SnSiS2Se2 (Pm)

The starting structure is that of SnSSe (P3m1), with half of the Sn replaced by Si in one ordered arrangement.

Structure relaxed by PBE+D3(BJ) in the program GPAW. Also run on that structure: the hybrid HSE06 (VASP) and r2SCAN+D3(BJ) (VASP). Relaxed separately: the machine-learned potential PET-OMat-S+D3(BJ).

Computing times, on virtual CPUs of a shared server
Method | k-points | One run
PBE+D3(BJ) (GPAW) | 5×8×5 | 93 s on 2 CPUs
r2SCAN+D3(BJ) (VASP) | 5×8×5 | not given
HSE06 (VASP) | 3×4×3 | not given
PET-OMat-S+D3(BJ) | n/a | under 1 s on 1 CPU
One run is the wall time to compute the 6-atom cell from scratch, at fixed geometry with those k-points, plus any analysis of its bands, orbitals and charges, which differs between methods.

The formation energy's elemental references include the S8 molecule. In r2SCAN+D3(BJ), the conduction edge lies off the points of symmetry and was only roughly located, which at times puts the electron mass 10% or more off.

The crystal is monoclinic (Pm). Its primitive cell in extended XYZ format, in Å:
6
Lattice="5.9079 0 -0.021 0 3.5527 0 -0.0205 0 6.2103" pbc="T T T"
Si 5.855 1.776 4.107
S 4.506 0 5.009
S 4.427 1.776 2.232
Se 1.487 1.776 6.064
Se 1.442 0 3.22
Sn 5.843 0 1.019

Si has 3 S at 2.36 to 2.41 and 3 Se at 2.47 to 2.49 Å; Sn has 3 S at 2.58 and 3 Se at 2.65 Å.

Property | Method and value
Band gap (eV) | PBE+D3(BJ) gives 0.11, HSE06 gives 0.81, r2SCAN+D3(BJ) gives 0.40
Formation energy (eV/atom) | PBE+D3(BJ) gives −0.435, PET-OMat-S+D3(BJ) gives −0.427
Volume per atom (Å³) | PBE+D3(BJ) gives 21.72, PET-OMat-S+D3(BJ) gives 22.25
Bulk modulus (GPa) | PET-OMat-S+D3(BJ) gives 37
Harmonic-mean electron mass (m_e) | r2SCAN+D3(BJ) gives 0.263
Harmonic-mean hole mass (m_e) | r2SCAN+D3(BJ) gives 0.59

At 0 K, PET-OMat-S+D3(BJ) finds no imaginary vibration in a supercell of 48 atoms.